Relaxed structures: InGaNAs

One point defect at a time was put into InGaNAs: Ga vacancy; As-on-Ga antisite; Ga-on-As antisite. The perfect cell has 28 atoms. Its lattice was held, and the atoms relaxed.

A neutral Ga vacancy in InGaNAs (R3m), 28-atom cell, relaxed in PBEsol:
{"group": "R3", "cell": {"a": 9.931, "c": 18.507}, "sites": [["As", "3a", 0, 0, 0.0149], ["As", "9b", 0.0334, 0.1842, 0.6781], ["As", "9b", 0.1449, 0.7247, 0.0151], ["Ga", "9b", 0.0578, 0.2476, 0.2944], ["Ga", "9b", 0.1455, 0.7291, 0.6279], ["In", "3a", 0, 0, 0.1583], ["In", "9b", 0.0506, 0.2381, 0.8211], ["In", "9b", 0.1498, 0.7113, 0.1587], ["N", "3a", 0, 0, 0.5208], ["N", "9b", 0.0481, 0.2396, 0.19], ["N", "9b", 0.1442, 0.7191, 0.524]]}

A neutral As-on-Ga antisite in InGaNAs (R3m), 28-atom cell, relaxed in PBEsol:
{"group": "R3", "cell": {"a": 9.931, "c": 18.507}, "sites": [["As", "3a", 0, 0, 0.0146], ["As", "3a", 0, 0, 0.6262], ["As", "9b", 0.0462, 0.2383, 0.6821], ["As", "9b", 0.1461, 0.7203, 0.0142], ["Ga", "9b", 0.0535, 0.2375, 0.2934], ["Ga", "9b", 0.1425, 0.7138, 0.627], ["In", "3a", 0, 0, 0.1565], ["In", "9b", 0.0477, 0.2387, 0.8263], ["In", "9b", 0.1382, 0.7145, 0.1555], ["N", "3a", 0, 0, 0.5225], ["N", "9b", 0.0498, 0.2376, 0.1891], ["N", "9b", 0.1436, 0.7145, 0.5225]]}

A neutral Ga-on-As antisite in InGaNAs (R3m), 28-atom cell, relaxed in PBEsol:
{"group": "R3", "cell": {"a": 9.931, "c": 18.507}, "sites": [["As", "9b", 0.0566, 0.2434, 0.5386], ["As", "9b", 0.1441, 0.7207, 0.8715], ["Ga", "3a", 0, 0, 0.4842], ["Ga", "3a", 0, 0, 0.8796], ["Ga", "9b", 0.0533, 0.2438, 0.1535], ["Ga", "9b", 0.1484, 0.7107, 0.4801], ["In", "3a", 0, 0, 0.0161], ["In", "9b", 0.048, 0.2406, 0.6801], ["In", "9b", 0.1445, 0.717, 0.0133], ["N", "3a", 0, 0, 0.3799], ["N", "9b", 0.0491, 0.2419, 0.0497], ["N", "9b", 0.1417, 0.7144, 0.3766]]}
